Relaxed structures: MgSn3O4

In MgSn3O4, every Sn atom was replaced by Cu, Ge or Pb. Each began in the structure of MgSn3O4, and the atoms and the lattice relaxed within its symmetry.

MgSn3O4 (P4mm), unstable to distortion according to a learned potential, relaxed in LDA (SIESTA):
{"group": "P4mm", "cell": {"a": 3.841, "c": 9.114}, "sites": [["Mg", "1b", 0.5, 0.5, 0.4364], ["O", "2c", 0, 0.5, 0.4877], ["O", "2c", 0, 0.5, 0.9969], ["Sn", "1a", 0, 0, 0.1201], ["Sn", "1a", 0, 0, 0.608], ["Sn", "1b", 0.5, 0.5, 0.8663]]}

MgCu3O4 (P4mm), unstable to distortion according to a learned potential, relaxed in LDA (SIESTA):
{"group": "P4mm", "cell": {"a": 3.767, "c": 6.007}, "sites": [["Cu", "1a", 0, 0, 0.0675], ["Cu", "1a", 0, 0, 0.5654], ["Cu", "1b", 0.5, 0.5, 0.9258], ["Mg", "1b", 0.5, 0.5, 0.4023], ["O", "2c", 0, 0.5, 0.0111], ["O", "2c", 0, 0.5, 0.5084]]}

MgGe3O4 (P4mm), unstable to distortion according to a learned potential, relaxed in LDA (SIESTA):
{"group": "P4mm", "cell": {"a": 3.68, "c": 8.253}, "sites": [["Ge", "1a", 0, 0, 0.113], ["Ge", "1a", 0, 0, 0.6099], ["Ge", "1b", 0.5, 0.5, 0.8673], ["Mg", "1b", 0.5, 0.5, 0.4255], ["O", "2c", 0, 0.5, 0.4956], ["O", "2c", 0, 0.5, 0.9965]]}

MgPb3O4 (P4mm), relaxed in LDA (SIESTA):
{"group": "P4mm", "cell": {"a": 4.0, "c": 8.733}, "sites": [["Mg", "1b", 0.5, 0.5, 0.4259], ["O", "2c", 0, 0.5, 0.0121], ["O", "2c", 0, 0.5, 0.4603], ["Pb", "1a", 0, 0, 0.1516], ["Pb", "1a", 0, 0, 0.5989], ["Pb", "1b", 0.5, 0.5, 0.8788]]}

MgCu3O4 (P4mm), held on the lattice of MgSn3O4, relaxed in rev-vdW-DF2 (VASP):
{"group": "P4mm", "cell": {"a": 3.87, "c": 9.576}, "sites": [["Cu", "1a", 0, 0, 0.5392], ["Cu", "1a", 0, 0, 0.9591], ["Cu", "1b", 0.5, 0.5, 0.9164], ["Mg", "1b", 0.5, 0.5, 0.5897], ["O", "2c", 0, 0.5, 0.5621], ["O", "2c", 0, 0.5, 0.9356]]}

MgCu3O4 (P4mm), held on the lattice of MgSn3O4, relaxed in LDA (SIESTA):
{"group": "P4mm", "cell": {"a": 3.84, "c": 9.116}, "sites": [["Cu", "1a", 0, 0, 0.5292], ["Cu", "1a", 0, 0, 0.9645], ["Cu", "1b", 0.5, 0.5, 0.9208], ["Mg", "1b", 0.5, 0.5, 0.5946], ["O", "2c", 0, 0.5, 0.5567], ["O", "2c", 0, 0.5, 0.9388]]}
